Crystal record: CaYCu2Ga4 (Amm2)

CaYCu2Ga4 was derived from CaYAu2Ga4 (Amm2) by replacing Au by Cu.

Method
r2SCAN: meta-GGA DFT (VASP), gave the structure
PBEsol: plane-wave DFT (VASP), relaxed for itself
PET-MAD-S 1.6: machine-learned potential, relaxed for itself

Computing times, on virtual CPUs of a shared Intel Xeon server
Method | k-points | One run
r2SCAN (VASP) | 5×9×9 | not given
r2SCAN (GPAW) | 5×9×9 | 2.6 min on 8 CPUs
PBEsol (VASP) | 5×9×9 | not given
MS0 (VASP) | 5×9×9 | not given
PET-MAD-S 1.6 | n/a | under 1 s on 1 CPU
One run is the wall time to compute the 8-atom cell from scratch, at fixed geometry with those k-points, plus any analysis of its bands, orbitals and charges, which differs between methods.

The density of states is a broadened average over interpolated bands, and can be 20% or more from the value at the Fermi level itself.

Structure
The crystal is orthorhombic (Amm2). Its primitive cell in extended XYZ format, in Å:
8
Lattice="6.5815 0 0 0 2.1393 5.0461 0 -2.1393 5.0461" pbc="T T T"
Ca 0 0 0.102
Ga 1.287 0 7.31
Ga 5.294 0 7.31
Ga 2.018 0 4.633
Ga 4.564 0 4.633
Y 3.291 0 1.769
Cu 0 0 3.012
Cu 3.291 0 8.929

Stability
At 0 K, PET-MAD-S 1.6 finds no imaginary vibration in a supercell of 64 atoms.

Properties
Property | Method and value
Formation energy (eV/atom) | r2SCAN gives −0.493, PBEsol gives −0.484, PET-MAD-S 1.6 gives −0.500
Volume per atom (Å³) | r2SCAN gives 17.76, PBEsol gives 17.34, PET-MAD-S 1.6 gives 17.79
Bulk modulus (GPa) | PET-MAD-S 1.6 gives 76
Density of states at E_F (states/eV per atom) | r2SCAN gives 0.27, PBEsol gives 0.30

It has no band gap in r2SCAN.